Relaxed structures: Ge5Si3

In Ge5Si3, one Ge atom in 20 (site 3 of 5) was replaced by Al or P. All runs used one cell of 32 atoms, in which the atoms and the lattice relaxed.

Ge5Si3 (Cm), relaxed in PBE (GPAW):
{"group": "Cm", "cell": {"a": 14.824, "b": 3.978, "c": 6.895, "beta": 117.69}, "sites": [["Ge", "2a", 0.0301, 0.5, 0.8667], ["Ge", "2a", 0.0329, 0, 0.3628], ["Ge", "2a", 0.2195, 0.5, 0.0562], ["Ge", "2a", 0.2842, 0, 0.9469], ["Ge", "2a", 0.4647, 0.5, 0.6312], ["Si", "2a", 0.2202, 0, 0.5503], ["Si", "2a", 0.2785, 0.5, 0.4492], ["Si", "2a", 0.4701, 0, 0.1368]]}

Al substituting for Ge (site 3 of 5) in Ge5Si3 (Cm), 1 in 20, relaxed in PBE (GPAW):
32
Lattice="-3.2007 3.9725 6.1062 3.2007 3.9725 -6.1062 -11.6638 3.9725 -6.1237" pbc="T T T"
Ge -9.109 7.945 -9.968
Si -6.925 7.945 -8.855
Ge -3.546 5.946 -8.342
Si -10.785 5.967 -6.958
Si -10.785 9.923 -6.958
Ge -7.308 7.945 -6.448
Ge -1.197 3.973 -5.799
Ge -8.641 5.951 -5.804
Ge -8.641 9.939 -5.804
Al -5.127 3.973 -5.328
Ge -5.109 7.945 -5.273
Ge -4.868 5.935 -3.86
Ge -12.31 7.945 -3.876
Si -1.521 3.973 -3.367
Si -8.936 5.965 -3.37
Si -8.936 9.925 -3.37
Si -10.152 7.945 -2.752
Si -2.712 1.974 -2.744
Si -2.712 5.971 -2.744
Ge 0.656 3.973 -2.229
Ge -6.747 5.972 -2.236
Si -6.557 3.973 -0.844
Si -6.527 7.945 -0.848
Ge -10.515 7.945 -0.353
Ge -3.077 1.987 -0.339
Ge -3.077 5.958 -0.339
Ge -4.407 3.973 0.32
Ge -0.881 1.986 0.812
Ge -0.881 5.959 0.812
Ge -8.069 5.983 2.247
Si -4.697 3.973 2.752
Ge -2.521 3.973 3.887

P substituting for Ge (site 3 of 5) in Ge5Si3 (Cm), 1 in 20, relaxed in PBE (GPAW):
32
Lattice="-3.2175 3.9697 6.1254 3.2175 3.9697 -6.1254 -11.5703 3.9697 -6.0617" pbc="T T T"
Ge -9.037 7.939 -9.943
Si -6.868 7.939 -8.843
Ge -3.519 5.965 -8.295
Si -10.673 5.944 -6.889
Si -10.673 9.935 -6.889
Ge -7.247 7.939 -6.448
Ge -1.17 3.97 -5.762
Ge -8.518 5.953 -5.728
Ge -8.518 9.926 -5.728
P -5.022 3.97 -5.294
Ge -5.051 7.939 -5.325
Ge -4.861 5.95 -3.854
Ge -12.239 7.939 -3.794
Si -1.475 3.97 -3.343
Si -8.889 5.946 -3.321
Si -8.889 9.932 -3.321
Si -2.672 1.994 -2.746
Si -2.672 5.945 -2.746
Si -10.041 7.939 -2.71
Ge 0.699 3.97 -2.201
Ge -6.736 5.944 -2.17
Si -6.498 3.97 -0.798
Si -6.552 7.939 -0.769
Ge -3.079 1.983 -0.346
Ge -3.079 5.956 -0.346
Ge -10.406 7.939 -0.299
Ge -4.365 3.97 0.354
Ge -0.869 1.989 0.81
Ge -0.869 5.95 0.81
Ge -8.078 5.959 2.271
Si -4.718 3.97 2.766
Ge -2.543 3.97 3.908
